Relaxed structures: AuAg2S2

Superlattices of AuAg2S2 and AuCu2S2 were built with (100) interfaces. Each has n planes of Ag and then n of Cu, and n was varied. Indices refer to the conventional cell of the ordered crystal (I4/mmm). Each stands free: its atoms and lattice relaxed, so the two kinds of layer share one in-plane lattice. The two pure crystals are given unstrained, in the same structure.

AuAg2S2 (I4/mmm), relaxed in PBEsol (Quantum ESPRESSO):
{"group": "I4/mmm", "cell": {"a": 3.587, "c": 15.381}, "sites": [["Ag", "4e", 0, 0, 0.3521], ["Au", "2a", 0, 0, 0], ["S", "4e", 0, 0, 0.15]]}

AuAg2S2 (I4/mmm), relaxed in MS0 (VASP):
{"group": "I4/mmm", "cell": {"a": 3.633, "c": 16.004}, "sites": [["Ag", "4e", 0, 0, 0.3571], ["Au", "2a", 0, 0, 0], ["S", "4e", 0, 0, 0.1433]]}

AuCuAgS2 (P4/mmm), 1 + 1 superlattice, unstable to distortion according to a learned potential, relaxed in r2SCAN (VASP):
{"group": "P4/mmm", "cell": {"a": 3.505, "c": 15.598}, "sites": [["Ag", "2h", 0.5, 0.5, 0.1544], ["Au", "1a", 0, 0, 0], ["Au", "1d", 0.5, 0.5, 0.5], ["Cu", "2g", 0, 0, 0.3498], ["S", "2g", 0, 0, 0.1491], ["S", "2h", 0.5, 0.5, 0.3514]]}

AuCuAgS2 (P4/mmm), 1 + 1 superlattice, unstable to distortion according to a learned potential, relaxed in MS0 (VASP):
{"group": "P4/mmm", "cell": {"a": 3.496, "c": 15.976}, "sites": [["Ag", "2h", 0.5, 0.5, 0.1485], ["Au", "1a", 0, 0, 0], ["Au", "1d", 0.5, 0.5, 0.5], ["Cu", "2g", 0, 0, 0.3584], ["S", "2g", 0, 0, 0.1443], ["S", "2h", 0.5, 0.5, 0.356]]}

AuCuAgS2 (Pmmn), 2 + 2 superlattice, relaxed in r2SCAN (VASP) (doubtful: this method may have relaxed the cell to another structure than the given one):
{"group": "Pmmn", "origin": 2, "cell": {"a": 3.399, "b": 15.499, "c": 7.197}, "sites": [["Ag", "4e", 0.25, 0.6015, 0.879], ["Au", "2a", 0.25, 0.25, 0.3902], ["Au", "2a", 0.25, 0.25, 0.8524], ["Cu", "4e", 0.25, 0.5972, 0.3792], ["S", "4e", 0.25, 0.1, 0.8433], ["S", "4e", 0.25, 0.1001, 0.3986]]}

AuCu2S2 (I4/mmm), unstable to distortion according to a learned potential, relaxed in PBEsol (Quantum ESPRESSO):
{"group": "I4/mmm", "cell": {"a": 3.301, "c": 14.98}, "sites": [["Au", "2a", 0, 0, 0], ["Cu", "4e", 0, 0, 0.3394], ["S", "4e", 0, 0, 0.1555]]}

AuCu2S2 (I4/mmm), unstable to distortion according to a learned potential, relaxed in r2SCAN (VASP):
{"group": "I4/mmm", "cell": {"a": 3.342, "c": 15.311}, "sites": [["Au", "2a", 0, 0, 0], ["Cu", "4e", 0, 0, 0.3408], ["S", "4e", 0, 0, 0.1526]]}

AuCu2S2 (I4/mmm), unstable to distortion according to a learned potential, relaxed in MS0 (VASP):
{"group": "I4/mmm", "cell": {"a": 3.334, "c": 15.506}, "sites": [["Au", "2a", 0, 0, 0], ["Cu", "4e", 0, 0, 0.3475], ["S", "4e", 0, 0, 0.1494]]}
